Relaxed structures: PbSnO3

In PbSnO3, every Pb atom was replaced by Ca, Ge, Sr or Ba. Each began in the structure of PbSnO3, and the atoms and the lattice relaxed within its symmetry.

BaSnO3 (Pm-3m), relaxed in PBEsol (VASP):
{"group": "Pm-3m", "cell": {"a": 4.135}, "sites": [["Ba", "1a", 0, 0, 0], ["O", "3c", 0, 0.5, 0.5], ["Sn", "1b", 0.5, 0.5, 0.5]]}

CaSnO3 (Pm-3m), held on the lattice of PbSnO3, relaxed in PBEsol (VASP):
{"group": "Pm-3m", "cell": {"a": 4.075}, "sites": [["Ca", "1a", 0, 0, 0], ["O", "3c", 0, 0.5, 0.5], ["Sn", "1b", 0.5, 0.5, 0.5]]}
